Relaxed structures: WTi2VS8

Biaxial strain was applied to WTi2VS8 in the (001) plane. Positive strain is tensile. Indices refer to the conventional cell of the ordered crystal (Cmm2). On the tetragonal axes of the simpler crystal in which V and W aren't told apart, (001) is of the type {001}. The atoms and the rest of the lattice relaxed, so that the only stress is the imposed one.

WTi2VS8 (Cmm2), relaxed in LDA (SIESTA):
{"group": "Cmm2", "cell": {"a": 8.115, "b": 8.182, "c": 6.458}, "sites": [["S", "4d", 0.2021, 0, 0.7443], ["S", "4d", 0.2039, 0, 0.256], ["S", "4e", 0, 0.2906, 0.5002], ["S", "4e", 0, 0.2958, 0.0004], ["Ti", "2a", 0, 0, 0.9982], ["Ti", "2b", 0, 0.5, 0.7448], ["V", "2a", 0, 0, 0.4996], ["W", "2b", 0, 0.5, 0.2556]]}

WTi2VS8 (Cmm2), +1.2% biaxial strain in the (001) plane, relaxed in r2SCAN (VASP):
{"group": "Cmm2", "cell": {"a": 8.293, "b": 8.373, "c": 6.595}, "sites": [["S", "4d", 0.1986, 0, 0.2557], ["S", "4d", 0.2022, 0, 0.7435], ["S", "4e", 0, 0.2943, 0.5018], ["S", "4e", 0, 0.3006, 0.998], ["Ti", "2a", 0, 0, 0.0011], ["Ti", "2b", 0, 0.5, 0.2579], ["V", "2a", 0, 0, 0.5005], ["W", "2b", 0, 0.5, 0.7424]]}

WTi2VS8 (Cmm2), +1.2% biaxial strain in the (001) plane, relaxed in PBEsol (VASP):
{"group": "Cmm2", "cell": {"a": 8.253, "b": 8.326, "c": 6.431}, "sites": [["S", "4d", 0.2013, 0, 0.7443], ["S", "4d", 0.2044, 0, 0.256], ["S", "4e", 0, 0.2915, 0.5], ["S", "4e", 0, 0.2965, 0.0005], ["Ti", "2a", 0, 0, 0.9985], ["Ti", "2b", 0, 0.5, 0.7453], ["V", "2a", 0, 0, 0.4996], ["W", "2b", 0, 0.5, 0.2552]]}

WTi2VS8 (Cmm2), +1.2% biaxial strain in the (001) plane, relaxed in LDA (SIESTA):
{"group": "Cmm2", "cell": {"a": 8.212, "b": 8.28, "c": 6.401}, "sites": [["S", "4d", 0.2019, 0, 0.2554], ["S", "4d", 0.2046, 0, 0.7444], ["S", "4e", 0, 0.291, 0.4997], ["S", "4e", 0, 0.296, 0.9998], ["Ti", "2a", 0, 0, 0.0012], ["Ti", "2b", 0, 0.5, 0.2549], ["V", "2a", 0, 0, 0.5005], ["W", "2b", 0, 0.5, 0.7447]]}

WTi2VS8 (Cmm2), +2.4% biaxial strain in the (001) plane, relaxed in r2SCAN (VASP):
{"group": "Cmm2", "cell": {"a": 8.391, "b": 8.472, "c": 6.547}, "sites": [["S", "4d", 0.1979, 0, 0.7444], ["S", "4d", 0.2023, 0, 0.2561], ["S", "4e", 0, 0.2953, 0.4983], ["S", "4e", 0, 0.3012, 0.002], ["Ti", "2a", 0, 0, 0.9994], ["Ti", "2b", 0, 0.5, 0.7424], ["V", "2a", 0, 0, 0.4993], ["W", "2b", 0, 0.5, 0.2573]]}

WTi2VS8 (Cmm2), +2.4% biaxial strain in the (001) plane, relaxed in PBEsol (VASP):
{"group": "Cmm2", "cell": {"a": 8.351, "b": 8.425, "c": 6.383}, "sites": [["S", "4d", 0.2007, 0, 0.7444], ["S", "4d", 0.2047, 0, 0.2555], ["S", "4e", 0, 0.2921, 0.5001], ["S", "4e", 0, 0.297, 0.0004], ["Ti", "2a", 0, 0, 0.9992], ["Ti", "2b", 0, 0.5, 0.7455], ["V", "2a", 0, 0, 0.4996], ["W", "2b", 0, 0.5, 0.2551]]}

WTi2VS8 (Cmm2), +2.4% biaxial strain in the (001) plane, relaxed in LDA (SIESTA):
{"group": "Cmm2", "cell": {"a": 8.309, "b": 8.378, "c": 6.351}, "sites": [["S", "4d", 0.2014, 0, 0.7448], ["S", "4d", 0.2049, 0, 0.2552], ["S", "4e", 0, 0.2916, 0.5003], ["S", "4e", 0, 0.2964, 0.0001], ["Ti", "2a", 0, 0, 0.9993], ["Ti", "2b", 0, 0.5, 0.7453], ["V", "2a", 0, 0, 0.4994], ["W", "2b", 0, 0.5, 0.2551]]}

WTi2VS8 (Cmm2), +3.6% biaxial strain in the (001) plane, relaxed in r2SCAN (VASP):
{"group": "Cmm2", "cell": {"a": 8.49, "b": 8.571, "c": 6.506}, "sites": [["S", "4d", 0.197, 0, 0.7444], ["S", "4d", 0.2021, 0, 0.2557], ["S", "4e", 0, 0.2965, 0.4985], ["S", "4e", 0, 0.3021, 0.002], ["Ti", "2a", 0, 0, 0.0001], ["Ti", "2b", 0, 0.5, 0.7426], ["V", "2a", 0, 0, 0.499], ["W", "2b", 0, 0.5, 0.257]]}

WTi2VS8 (Cmm2), +3.6% biaxial strain in the (001) plane, relaxed in PBEsol (VASP):
{"group": "Cmm2", "cell": {"a": 8.448, "b": 8.524, "c": 6.341}, "sites": [["S", "4d", 0.1999, 0, 0.2555], ["S", "4d", 0.2047, 0, 0.7449], ["S", "4e", 0, 0.2932, 0.4998], ["S", "4e", 0, 0.2978, 0.9997], ["Ti", "2a", 0, 0, 0.0002], ["Ti", "2b", 0, 0.5, 0.2544], ["V", "2a", 0, 0, 0.5005], ["W", "2b", 0, 0.5, 0.7452]]}

WTi2VS8 (Cmm2), +3.6% biaxial strain in the (001) plane, relaxed in LDA (SIESTA):
{"group": "Cmm2", "cell": {"a": 8.407, "b": 8.476, "c": 6.308}, "sites": [["S", "4d", 0.2007, 0, 0.7449], ["S", "4d", 0.205, 0, 0.2548], ["S", "4e", 0, 0.2925, 0.5004], ["S", "4e", 0, 0.2971, 0], ["Ti", "2a", 0, 0, 0.9998], ["Ti", "2b", 0, 0.5, 0.7456], ["V", "2a", 0, 0, 0.4993], ["W", "2b", 0, 0.5, 0.255]]}

WTi2VS8 (Cmm2), +3.6% biaxial strain in the (001) plane, other dimensions held, relaxed in r2SCAN (VASP):
{"group": "Cmm2", "cell": {"a": 8.49, "b": 8.571, "c": 6.653}, "sites": [["S", "4d", 0.1952, 0, 0.7442], ["S", "4d", 0.2004, 0, 0.2565], ["S", "4e", 0, 0.2976, 0.4975], ["S", "4e", 0, 0.3051, 0.0031], ["Ti", "2a", 0, 0, 0.0004], ["Ti", "2b", 0, 0.5, 0.7388], ["V", "2a", 0, 0, 0.4987], ["W", "2b", 0, 0.5, 0.2593]]}

WTi2VS8 (Cmm2), +3.6% biaxial strain in the (001) plane, other dimensions held, relaxed in PBEsol (VASP):
{"group": "Cmm2", "cell": {"a": 8.448, "b": 8.524, "c": 6.487}, "sites": [["S", "4d", 0.1982, 0, 0.2559], ["S", "4d", 0.2031, 0, 0.7443], ["S", "4e", 0, 0.295, 0.5008], ["S", "4e", 0, 0.3001, 0.9987], ["Ti", "2a", 0, 0, 0.0003], ["Ti", "2b", 0, 0.5, 0.2558], ["V", "2a", 0, 0, 0.5008], ["W", "2b", 0, 0.5, 0.7439]]}

WTi2VS8 (Cmm2), +3.6% biaxial strain in the (001) plane, other dimensions held, relaxed in LDA (SIESTA):
{"group": "Cmm2", "cell": {"a": 8.407, "b": 8.476, "c": 6.457}, "sites": [["S", "4d", 0.199, 0, 0.7446], ["S", "4d", 0.2034, 0, 0.2555], ["S", "4e", 0, 0.2943, 0.4995], ["S", "4e", 0, 0.2996, 0.0011], ["Ti", "2a", 0, 0, 0], ["Ti", "2b", 0, 0.5, 0.7435], ["V", "2a", 0, 0, 0.499], ["W", "2b", 0, 0.5, 0.2561]]}
